Relaxed structures: CdHg2SeTe2

One point defect at a time was put into CdHg2SeTe2: Se vacancy; Cd interstitial. The perfect cell has 36 atoms. Its lattice was held, and the atoms relaxed.

CdHg2SeTe2 (Cm), relaxed in PBEsol:
{"group": "Cm", "cell": {"a": 7.79, "b": 13.491, "c": 7.384, "beta": 90.0}, "sites": [["Cd", "2a", 0.1495, 0.5, 0.0246], ["Cd", "2a", 0.3505, 0, 0.5247], ["Hg", "4b", 0.1739, 0.1616, 0.0001], ["Hg", "4b", 0.326, 0.3384, 0.5], ["Se", "2a", 0.1613, 0.5, 0.3824], ["Se", "2a", 0.3387, 0, 0.8825], ["Te", "4b", 0.1692, 0.1628, 0.3817], ["Te", "4b", 0.3309, 0.3371, 0.8816]]}

CdHg2SeTe2 (Cm), relaxed in r2SCAN:
{"group": "Cm", "cell": {"a": 7.857, "b": 13.627, "c": 7.454, "beta": 90.0}, "sites": [["Cd", "2a", 0.1488, 0.5, 0.5259], ["Cd", "2a", 0.3511, 0, 0.0258], ["Hg", "4b", 0.1739, 0.1622, 0.4992], ["Hg", "4b", 0.3261, 0.3378, 0.9993], ["Se", "2a", 0.1614, 0.5, 0.8831], ["Se", "2a", 0.3386, 0, 0.383], ["Te", "4b", 0.1695, 0.1626, 0.8815], ["Te", "4b", 0.3305, 0.3374, 0.3815]]}

A neutral Se vacancy in CdHg2SeTe2 (Cm), 36-atom cell, relaxed in PBEsol:
35
Lattice="-6.7457 -3.8951 7.3838 6.7457 -3.8951 7.3838 0 7.7902 7.3838" pbc="T T T"
Te -2.243 -1.353 2.856
Te 2.243 -1.353 2.856
Se 0 2.594 2.968
Te -4.456 -2.63 6.472
Te 4.456 -2.63 6.472
Se 0 -2.536 6.543
Se 0 5.145 6.472
Te -2.46 1.439 6.645
Te 2.46 1.439 6.645
Hg -2.15 -1.231 7.463
Hg 2.15 -1.231 7.463
Cd 0 2.711 7.527
Se 0 2.643 10.181
Se 0 -4.924 10.328
Te -2.26 -1.263 10.301
Te 2.26 -1.263 10.301
Hg -2.274 1.487 11.072
Hg 2.274 1.487 11.072
Hg -4.581 -2.634 11.259
Hg 4.581 -2.634 11.259
Cd 0 5.061 11.256
Cd 0 -2.438 11.491
Te -2.146 1.322 13.888
Te 2.146 1.322 13.888
Hg -1.419 -1.507 14.288
Hg 1.419 -1.507 14.288
Hg -4.547 2.478 14.8
Hg 4.547 2.478 14.8
Cd 0 2.832 15.004
Cd 0 -5.786 15.215
Te -2.139 -1.309 17.302
Te 2.139 -1.309 17.302
Hg -2.05 1.278 18.364
Hg 2.05 1.278 18.364
Cd 0 -2.609 18.585

A neutral Cd interstitial in CdHg2SeTe2 (Cm), 36-atom cell, spin-polarized, relaxed in PBEsol:
37
Lattice="-6.7457 -3.8951 7.3838 6.7457 -3.8951 7.3838 0 7.7902 7.3838" pbc="T T T"
Te -2.178 -1.308 2.891
Te 2.178 -1.308 2.891
Se 0 2.635 2.895
Se 0 -2.659 6.54
Te -4.584 -2.58 6.504
Te 4.584 -2.58 6.504
Te -2.191 1.311 6.541
Te 2.191 1.311 6.541
Se 0 5.162 6.533
Hg -2.209 -1.389 7.336
Hg 2.209 -1.389 7.336
Cd 0 2.753 7.562
Se 0 -5.173 10.158
Te -2.224 -1.335 10.159
Te 2.224 -1.335 10.159
Te -4.618 2.622 10.174
Se 0 2.648 10.199
Te 4.618 2.622 10.174
Hg -2.272 1.401 10.964
Hg 2.272 1.401 10.964
Hg -4.559 -2.529 11.124
Hg 4.559 -2.529 11.124
Cd 0 -2.784 11.202
Cd 0 5.039 11.297
Cd 0 -0.051 12.428
Se 0 -2.728 13.907
Te -2.282 1.345 13.878
Te 2.282 1.345 13.878
Hg -2.179 -1.366 14.746
Hg 2.179 -1.366 14.746
Hg -4.611 2.567 14.853
Hg 4.611 2.567 14.853
Cd 0 2.685 14.898
Cd 0 -5.11 15.043
Hg -2.18 1.393 18.464
Hg 2.18 1.393 18.464
Cd 0 -2.734 18.679

A neutral Cd interstitial in CdHg2SeTe2 (Cm), 36-atom cell, spin-polarized, relaxed in r2SCAN:
37
Lattice="-6.8134 -3.9285 7.4538 6.8134 -3.9285 7.4538 0 7.8569 7.4538" pbc="T T T"
Te -2.188 -1.32 2.916
Te 2.188 -1.32 2.916
Se 0 2.658 2.914
Se 0 -2.68 6.606
Te -4.64 -2.613 6.577
Te 4.64 -2.613 6.577
Te -2.203 1.313 6.601
Te 2.203 1.313 6.601
Se 0 5.203 6.596
Hg -2.249 -1.417 7.404
Hg 2.249 -1.417 7.404
Cd 0 2.783 7.64
Se 0 -5.213 10.263
Te -2.245 -1.345 10.256
Te 2.245 -1.345 10.256
Te -4.688 2.668 10.276
Se 0 2.661 10.297
Te 4.688 2.668 10.276
Hg -2.333 1.43 11.029
Hg 2.333 1.43 11.029
Hg -4.6 -2.547 11.226
Hg 4.6 -2.547 11.226
Cd 0 -2.813 11.323
Cd 0 5.066 11.415
Cd 0 -0.028 12.52
Se 0 -2.732 14.042
Te -2.28 1.345 13.992
Te 2.28 1.345 13.992
Hg -2.23 -1.391 14.9
Hg 2.23 -1.391 14.9
Hg -4.624 2.552 14.987
Hg 4.624 2.552 14.987
Cd 0 2.721 15.057
Cd 0 -5.13 15.179
Hg -2.22 1.44 18.662
Hg 2.22 1.44 18.662
Cd 0 -2.775 18.869
